Relaxed structures: In8P7Sb

One point defect at a time was put into In8P7Sb: Sb-on-P antisite (site 2 of 7); In vacancy (site 7 of 8); Cu interstitial. The perfect cell has 48 atoms. Its lattice was held, and the atoms relaxed.

In8P7Sb (started in R3m), relaxed in r2SCANh:
{"group": "Cm", "cell": {"a": 7.309, "b": 4.22, "c": 27.705, "beta": 95.04}, "sites": [["In", "2a", 0.0023, 0.5, 0.5067], ["In", "2a", 0.1246, 0.5, 0.8737], ["In", "2a", 0.1282, 0, 0.3841], ["In", "2a", 0.2461, 0.5, 0.24], ["In", "2a", 0.2509, 0, 0.7514], ["In", "2a", 0.3724, 0, 0.1184], ["In", "2a", 0.3769, 0.5, 0.629], ["In", "2a", 0.4982, 0.5, 0.996], ["P", "2a", 0.0941, 0.5, 0.7811], ["P", "2a", 0.2156, 0.5, 0.148], ["P", "2a", 0.2201, 0, 0.6588], ["P", "2a", 0.3415, 0, 0.0257], ["P", "2a", 0.3456, 0.5, 0.5366], ["P", "2a", 0.4678, 0.5, 0.9034], ["P", "2a", 0.4716, 0, 0.4142], ["Sb", "2a", 0.0939, 0, 0.2827]]}

A neutral Sb-on-P antisite (site 2 of 7) in In8P7Sb (R3m), 48-atom cell, relaxed in r2SCAN:
48
Lattice="6.346 3.6639 0 0 7.3277 0 0 -2.4426 27.7148" pbc="T T T"
In 2.115 3.643 0.066
In 6.328 3.674 0.066
In 4.249 7.338 0.066
P 2.115 3.637 2.615
P 6.323 3.677 2.615
P 4.254 7.341 2.615
In 2.115 6.106 3.314
In 0 2.443 3.48
In 4.231 2.443 3.48
P 0 2.443 6.053
P 4.231 2.443 6.053
Sb 2.115 6.106 6.073
In 2.115 1.39 6.974
In 4.377 4.801 6.974
In 6.2 8.465 6.974
P 2.115 1.244 9.522
P 4.25 4.874 9.522
P 6.326 8.538 9.522
In 0.009 -0.005 10.329
In 2.115 3.675 10.328
In 4.221 7.323 10.329
P 0.007 -0.004 12.884
P 2.115 3.672 12.884
P 4.224 7.324 12.884
In 0 2.443 13.68
In 4.23 2.443 13.68
In 2.115 6.107 13.703
P 0.001 2.443 16.241
P 4.23 2.443 16.241
P 2.115 6.106 16.258
In 2.115 1.224 17.048
In 4.234 4.885 17.048
In 6.343 8.548 17.048
Sb 2.115 1.219 19.865
Sb 4.234 4.886 19.865
Sb 6.342 8.549 19.865
In 0.001 -0.001 21.083
In 2.115 3.664 21.071
In 4.23 7.327 21.083
P 0 0 23.609
P 2.115 3.664 23.595
P 4.23 7.327 23.609
In 0.004 2.445 24.419
In 4.227 2.445 24.419
In 2.115 6.102 24.42
P 0.013 2.45 26.966
P 4.218 2.45 26.966
P 2.115 6.091 26.967

A neutral Sb-on-P antisite (site 2 of 7) in In8P7Sb (R3m), 48-atom cell, relaxed in PBEsol:
48
Lattice="6.3122 3.6444 0 0 7.2887 0 0 -2.4296 27.5981" pbc="T T T"
In 2.104 3.623 0.07
In 6.294 3.655 0.07
In 4.227 7.299 0.07
P 2.104 3.617 2.607
P 6.289 3.658 2.608
P 4.232 7.302 2.608
In 2.104 6.074 3.301
In 0 2.43 3.467
In 4.208 2.43 3.467
P 0 2.43 6.026
P 4.208 2.43 6.026
Sb 2.104 6.074 6.048
In 2.104 1.386 6.945
In 4.356 4.774 6.945
In 6.164 8.418 6.945
P 2.104 1.237 9.48
P 4.227 4.849 9.48
P 6.293 8.493 9.48
In 0.01 -0.005 10.282
In 2.104 3.656 10.282
In 4.198 7.284 10.282
P 0.008 -0.004 12.826
P 2.104 3.654 12.825
P 4.201 7.285 12.826
In 0 2.43 13.617
In 4.208 2.43 13.617
In 2.104 6.074 13.642
P 0.001 2.431 16.167
P 4.207 2.431 16.167
P 2.104 6.074 16.186
In 2.104 1.218 16.974
In 4.212 4.859 16.974
In 6.308 8.503 16.974
Sb 2.104 1.211 19.776
Sb 4.213 4.859 19.776
Sb 6.307 8.503 19.776
In 0.001 -0.002 21.001
In 2.104 3.644 20.986
In 4.207 7.287 21.001
P 0 -0.001 23.513
P 2.104 3.644 23.497
P 4.208 7.288 23.513
In 0.004 2.432 24.321
In 4.204 2.432 24.321
In 2.104 6.069 24.322
P 0.013 2.437 26.857
P 4.195 2.437 26.857
P 2.104 6.058 26.858

A neutral Sb-on-P antisite (site 2 of 7) in In8P7Sb (R3m), 48-atom cell, relaxed in HSE06:
48
Lattice="6.3389 3.6597 0 0 7.3195 0 0 -2.4398 27.6375" pbc="T T T"
In 2.113 3.64 0.053
In 6.322 3.669 0.053
In 4.243 7.329 0.053
P 2.113 3.633 2.602
P 6.316 3.673 2.601
P 4.249 7.333 2.601
In 2.113 6.099 3.303
In 0 2.44 3.466
In 4.226 2.44 3.466
P 0 2.44 6.037
P 4.226 2.44 6.037
Sb 2.113 6.1 6.056
In 2.113 1.388 6.953
In 4.371 4.796 6.953
In 6.193 8.456 6.953
P 2.113 1.246 9.494
P 4.248 4.867 9.494
P 6.317 8.527 9.494
In 0.01 -0.006 10.309
In 2.113 3.672 10.308
In 4.216 7.314 10.309
P 0.007 -0.004 12.856
P 2.113 3.667 12.855
P 4.219 7.316 12.856
In 0 2.44 13.658
In 4.226 2.44 13.658
In 2.113 6.1 13.679
P 0 2.44 16.207
P 4.225 2.44 16.207
P 2.113 6.099 16.222
In 2.113 1.222 17.031
In 4.229 4.879 17.031
In 6.335 8.539 17.031
Sb 2.113 1.217 19.821
Sb 4.229 4.881 19.821
Sb 6.335 8.541 19.821
In 0.001 0 20.998
In 2.113 3.66 20.987
In 4.225 7.319 20.998
P 0 0 23.533
P 2.113 3.66 23.52
P 4.226 7.319 23.533
In 0.003 2.442 24.333
In 4.223 2.442 24.333
In 2.113 6.095 24.334
P 0.011 2.446 26.884
P 4.215 2.446 26.884
P 2.113 6.087 26.884

A neutral In vacancy (site 7 of 8) in In8P7Sb (R3m), 48-atom cell, spin-polarized, relaxed in r2SCAN:
47
Lattice="6.346 3.6639 0 0 7.3277 0 0 -2.4426 27.7148" pbc="T T T"
In 2.114 3.652 0.063
In 0.001 7.316 0.063
In 4.231 7.325 0.058
P 0.002 -0.005 2.645
P 2.113 3.658 2.645
P 4.231 7.323 2.642
In 4.231 2.438 3.474
In 2.116 6.101 3.475
In 6.345 6.101 3.475
P 0.001 2.441 6.054
P 4.231 2.443 6.054
P 2.115 6.104 6.054
In 2.117 1.219 6.887
In 4.231 4.887 6.889
In 6.345 8.547 6.887
P 2.116 1.221 9.463
P -0.001 4.885 9.463
P 4.231 4.894 9.465
In 2.119 3.665 10.294
In 6.343 3.665 10.294
In 4.231 7.336 10.315
P 2.12 3.666 12.864
P 6.341 3.666 12.864
P 4.231 7.343 12.894
In 0.008 2.443 13.698
In 4.231 2.465 13.744
In 2.107 6.107 13.698
P 0.019 2.441 16.265
P 4.231 2.48 16.329
P 2.096 6.105 16.265
In 2.117 1.209 17.143
In 6.344 8.537 17.143
In 4.231 4.949 17.154
Sb 2.461 0.888 19.982
Sb 4.231 5.628 19.981
Sb 6 8.216 19.982
In 2.192 3.645 21.065
In 6.27 3.645 21.065
P 4.231 7.32 23.334
P 2.131 3.645 23.605
P 6.33 3.645 23.605
In 4.231 2.318 24.383
In 2.21 6.147 24.351
In 6.251 6.147 24.351
P 0.001 2.435 26.942
P 2.114 6.099 26.942
P 4.231 2.43 26.965

A neutral In vacancy (site 7 of 8) in In8P7Sb (R3m), 48-atom cell, spin-polarized, relaxed in PBEsol:
47
Lattice="6.3122 3.6444 0 0 7.2887 0 0 -2.4296 27.5981" pbc="T T T"
In 0 0 0.046
In 2.104 3.644 0.046
In 4.208 7.289 0.046
P 0.002 0.001 2.619
P 2.102 3.645 2.619
P 4.208 7.286 2.62
In 4.208 2.43 3.45
In 0 2.429 3.455
In 2.104 6.074 3.455
P 0.001 2.428 6.025
P 4.208 2.431 6.021
P 2.103 6.073 6.025
In 2.107 1.214 6.86
In 4.208 4.861 6.861
In 6.309 8.503 6.86
P 2.108 1.213 9.428
P 4.208 4.863 9.428
P 6.309 8.502 9.428
In 0 0 10.259
In 2.104 3.645 10.259
In 4.208 7.29 10.284
P -0.001 0 12.821
P 2.105 3.644 12.821
P 4.208 7.29 12.855
In 0.011 2.423 13.672
In 4.208 2.443 13.677
In 2.093 6.068 13.672
P 0.022 2.418 16.235
P 4.208 2.455 16.242
P 2.082 6.062 16.235
In 2.127 1.201 17.103
In 4.208 4.891 17.1
In 6.29 8.489 17.103
Sb 2.605 0.914 19.926
Sb 4.208 5.46 19.923
Sb 5.811 8.202 19.926
In 2.108 3.644 20.97
In 6.309 3.644 20.97
P 4.208 7.289 23.147
P 2.105 3.643 23.502
P 6.311 3.643 23.502
In 4.208 2.307 24.237
In 2.21 6.135 24.234
In 6.206 6.135 24.234
P 4.208 2.424 26.815
P 2.108 6.076 26.814
P 6.308 6.076 26.814

A neutral In vacancy (site 7 of 8) in In8P7Sb (R3m), 48-atom cell, spin-polarized, relaxed in r2SCANh:
47
Lattice="6.3297 3.6544 0 0 7.3089 0 0 -2.4363 27.5975" pbc="T T T"
In 2.111 3.655 0.064
In 6.328 3.655 0.064
In 4.22 7.314 0.063
P 0.001 0 2.636
P 2.109 3.654 2.636
P 4.22 7.308 2.636
In 0 2.436 3.461
In 4.22 2.436 3.459
In 2.11 6.09 3.461
P 0.001 2.434 6.032
P 4.22 2.436 6.031
P 2.109 6.088 6.032
In 2.112 1.215 6.857
In 4.22 4.873 6.857
In 6.327 8.524 6.857
P 2.113 1.214 9.427
P 4.22 4.875 9.427
P 6.327 8.523 9.427
In 2.111 3.652 10.246
In 6.329 3.652 10.246
In 4.22 7.308 10.27
P 2.111 3.651 12.811
P 6.328 3.651 12.811
P 4.22 7.308 12.846
In 0.012 2.427 13.647
In 2.098 6.081 13.647
In 4.22 2.447 13.658
P 0.026 2.417 16.213
P 4.22 2.46 16.229
P 2.084 6.072 16.213
In 2.133 1.194 17.068
In 4.22 4.907 17.062
In 6.306 8.503 17.068
Sb 2.582 0.922 19.892
Sb 4.22 5.472 19.885
Sb 5.857 8.23 19.892
In 2.113 3.665 20.989
In 6.327 3.665 20.989
P 4.22 7.316 23.209
P 2.114 3.658 23.51
P 6.325 3.658 23.51
In 4.22 2.319 24.268
In 2.214 6.157 24.26
In 6.225 6.157 24.26
P 0 2.438 26.836
P 4.22 2.438 26.841
P 2.11 6.093 26.836

A neutral Cu interstitial in In8P7Sb (R3m), 48-atom cell, relaxed in r2SCAN:
49
Lattice="6.346 3.6639 0 0 7.3277 0 0 -2.4426 27.7148" pbc="T T T"
In 0.001 0.051 0.156
In 2.114 3.715 0.156
In 4.231 7.381 0.157
P 0.001 0.05 2.704
P 2.115 3.714 2.704
P 4.231 7.379 2.704
In 0 2.493 3.519
In 4.231 2.493 3.52
In 2.116 6.156 3.519
P 0 2.492 6.072
P 4.231 2.492 6.073
P 2.116 6.156 6.072
In 2.115 1.271 6.882
In 0 4.935 6.882
In 4.231 4.935 6.883
P 2.115 1.27 9.439
P 0 4.934 9.439
P 4.231 4.935 9.44
In 2.116 3.712 10.245
In 6.345 3.712 10.245
In 4.231 7.378 10.245
P 2.118 3.71 12.805
P 6.343 3.71 12.805
P 4.231 7.378 12.805
In 0 2.49 13.594
In 4.231 2.489 13.62
In 2.115 6.154 13.594
P -0.001 2.491 16.167
P 4.231 2.489 16.201
P 2.116 6.155 16.167
In 2.106 1.264 16.938
In 0.01 4.928 16.938
In 4.231 4.942 16.938
Sb 2.047 1.233 19.797
Sb 0.068 4.897 19.797
Sb 4.231 5.018 19.797
Cu 4.231 2.495 19.948
In 2.126 3.709 21.166
In 6.335 3.709 21.166
In 4.231 7.393 21.169
P 2.118 3.714 23.69
P 6.343 3.714 23.69
P 4.231 7.382 23.693
In 0 2.494 24.507
In 4.231 2.494 24.514
In 2.115 6.158 24.507
P 0 2.494 27.051
P 4.231 2.495 27.061
P 2.115 6.158 27.051

A neutral Cu interstitial in In8P7Sb (R3m), 48-atom cell, relaxed in PBEsol:
49
Lattice="6.3122 3.6444 0 0 7.2887 0 0 -2.4296 27.5981" pbc="T T T"
In 0.003 0.05 0.156
In 2.101 3.694 0.156
In 4.208 7.344 0.157
P 0.001 0.049 2.693
P 2.103 3.694 2.693
P 4.208 7.34 2.694
In -0.001 2.479 3.506
In 4.208 2.48 3.506
In 2.105 6.123 3.506
P -0.001 2.479 6.048
P 4.208 2.479 6.048
P 2.105 6.123 6.048
In 2.104 1.264 6.854
In 0 4.908 6.854
In 4.208 4.908 6.856
P 2.104 1.263 9.4
P 0 4.908 9.4
P 4.208 4.908 9.402
In 0 0.048 10.204
In 2.104 3.692 10.204
In 4.208 7.338 10.204
P 2.106 3.689 12.753
P 6.31 3.689 12.753
P 4.208 7.337 12.753
In 0 2.475 13.54
In 2.104 6.12 13.54
In 4.208 2.475 13.566
P 4.208 2.475 16.135
P 2.105 6.121 16.102
P 6.311 6.121 16.102
In 2.096 1.257 16.87
In 0.008 4.901 16.87
In 4.208 4.913 16.871
Sb 2.019 1.217 19.711
Sb 0.085 4.861 19.711
Sb 4.208 5.013 19.713
Cu 4.208 2.483 19.782
In 2.14 3.676 21.079
In 6.277 3.676 21.079
In 4.208 7.384 21.084
P 2.11 3.693 23.591
P 6.306 3.693 23.591
P 4.208 7.347 23.596
In 0.001 2.482 24.4
In 4.208 2.482 24.421
In 2.103 6.126 24.4
P 0 2.481 26.935
P 2.104 6.126 26.935
P 4.208 2.482 26.955
